Orthorhombic V6CrRu5 from first principles

The starting structure is a calculated one from the Alexandria database (agm006075971).

The geometry is from r2SCAN (500 eV cutoff) under symmetry constraints. Values from the hybrid HSE06 and the machine-learned potential PET-OMat-S follow a separate relaxation.

Computing times, on virtual CPUs of a shared AMD EPYC server
Method | k-points | One run
r2SCAN | 7×7×7 | 97 s on 1 CPU
r2SCAN+rVV10 | 7×7×7 | 69 s on 1 CPU
HSE06 | 7×7×7 | 99 s on 12 CPUs
PET-OMat-S | n/a | under 1 s on 1 CPU
PBEsol+DMFT (w2dynamics) | 8×8×8 | not given
One run is the wall time to compute the 12-atom cell from scratch, at fixed geometry with those k-points, plus any analysis of its bands, orbitals and charges, which differs between methods. DMFT's k-points and times are for primitive cells, which can have fewer atoms, and one run covers its bands and all the iterations of its loop.

The properties listed below are for a state with no moment on Cr. HSE06 tends to make a metal's bands too wide and its moments too large, so a GGA is often nearer to measurement. The density of states is a broadened average over interpolated bands, and can be 20% or more from the value at the Fermi level itself.

The crystal is orthorhombic (Immm). Its primitive cell in extended XYZ format, in Å:
12
Lattice="-4.1899 0 0 0 5.9545 0 2.095 -2.9773 -6.3038" pbc="T T T"
V 0 1.421 0
V 0 4.534 0
V -2.095 4.509 -2.028
V 0 -1.532 -4.276
V -2.095 1.445 -2.028
V 0 1.532 -4.276
Cr -2.095 0 0
Ru -2.095 2.977 0
Ru -2.095 2.977 -4.153
Ru 0 0 -2.15
Ru 0 2.977 -2.103
Ru -2.095 0 -4.201

Property | r2SCAN | HSE06 | PET-OMat-S
Formation energy (eV/atom) | −0.295 | −0.312 | −0.249
Volume per atom (Å³) | 13.11 | 12.88 | 13.34
Bulk modulus (GPa) | 269 | n/a | 237
Density of states within 0.4 eV of E_F (states/eV per atom) | 1.11 | 0.79 | n/a
Shear modulus (GPa) | 110 | n/a | 97
Debye temperature from elasticity (K) | 492 | n/a | 462

It has no band gap in r2SCAN, and the states at the Fermi level are mainly V d and Ru d. It has none in HSE06 either. Dynamical mean-field theory (PBEsol+DMFT in w2dynamics; U = 4.5 eV and J = 0.7 eV on Cr d; U = 4.7 eV and J = 0.62 eV on Ru d; U = 4.9 eV and J = 0.64 eV on V d) describes the paramagnet at 600 K. Such results depend on U and J. The paramagnet is a Fermi liquid. It has a mass enhancement of 1.3 and no large unscreened d moment.

At 0 K, PBEsol in a DFT program finds no imaginary vibration at the zone centre.